Computed properties of ScSnBr5 (Immm)

This crystal was built from ScSnF5 (Immm) by replacing F by Br.

We optimised the atoms and lattice with plane-wave r2SCAN in VASP, keeping the symmetry. We then ran the hybrid HSE06 (VASP) on the result. For comparison we relaxed it with PBEsol (VASP) and the machine-learned potential PET-MAD-S 1.6.

Computing times, on virtual CPUs of a shared Intel Xeon server
Method | k-points | One run
r2SCAN (VASP) | 6×6×6 | not given
r2SCAN (GPAW) | 6×6×6 | 11 min on 8 CPUs
PBEsol (VASP) | 6×6×6 | not given
sX-LDA (VASP) | 3×3×3 | not given
HSE06 (VASP) | 6×6×6 | not given
HSE06+BSE (VASP) | 5×5×5 | not given
PET-MAD-S 1.6 | n/a | under 1 s on 1 CPU
One run is the wall time to compute the 7-atom cell from scratch, at fixed geometry with those k-points, plus any analysis of its bands, orbitals and charges, which differs between methods. HSE06 (VASP) takes its exact exchange from every second k-point along each axis. Semilocal runs correct the energies, forces and stresses of sX-LDA (VASP) for a coarse k-mesh, and a single run's time leaves them out. The time of a method with +BSE in its name includes its semilocal bands and screening, but not the run whose gap it borrows.

A machine-learned potential finds that this structure, once disturbed, distorts and gains at least 34 meV per atom. The formation energy's elemental references include the Br2 molecule.

Property | r2SCAN | HSE06 | PBEsol | PET-MAD-S 1.6
Band gap (eV) | 2.06 | 2.64 | 1.63 | n/a
Formation energy (eV/atom) | −1.480 | n/a | −1.348 | −1.480
Volume per atom (Å³) | 36.00 | n/a | 34.93 | 36.12

In r2SCAN the gap is indirect; the valence edge is mainly Br p and Sn s; the conduction edge is mainly Sc d. Excitons were added by the Bethe-Salpeter equation (HSE06+BSE, in VASP), on r2SCAN bands moved rigidly to the gap of HSE06. In tests, such excitons' binding energies lay 10 to 90% above those of published calculations. The ions are held still. In a polar crystal their screening weakens the real binding, at times severalfold if it is well under 1 eV. The equation's k-mesh and limited bands can put its refractive index 5% off, or 10% near the absorption edge. HSE06's gap is often 1 to 3 eV too narrow in a wide-gap crystal, and about 1 eV in a thin film, which puts the excitons too low by as much, and an index up to 15% too high. In HSE06+BSE, the lowest direct exciton's binding energy is 0.47 eV and the mean refractive index at 589 nm is 2.64. The binding energy counts from the smallest direct gap, and that exciton is dark or weak.

At 0 K, PET-MAD-S 1.6 finds it unstable, with imaginary vibration at the zone centre (down to 60i cm⁻¹).

The crystal is orthorhombic (Immm). Its primitive cell in extended XYZ format, in Å:
7
Lattice="-2.6015 4.4054 5.4969 2.6015 -4.4054 5.4969 2.6015 4.4054 -5.4969" pbc="T T T"
Br 2.601 0 0
Br 0 2.672 0
Br 0 6.139 0
Br 0 0 2.634
Br 0 0 8.359
Sc 0 0 0
Sn 0 0 5.497

Sc has 6 Br at 2.60 to 2.67 Å; Sn has 6 Br at 2.86 to 3.13 Å.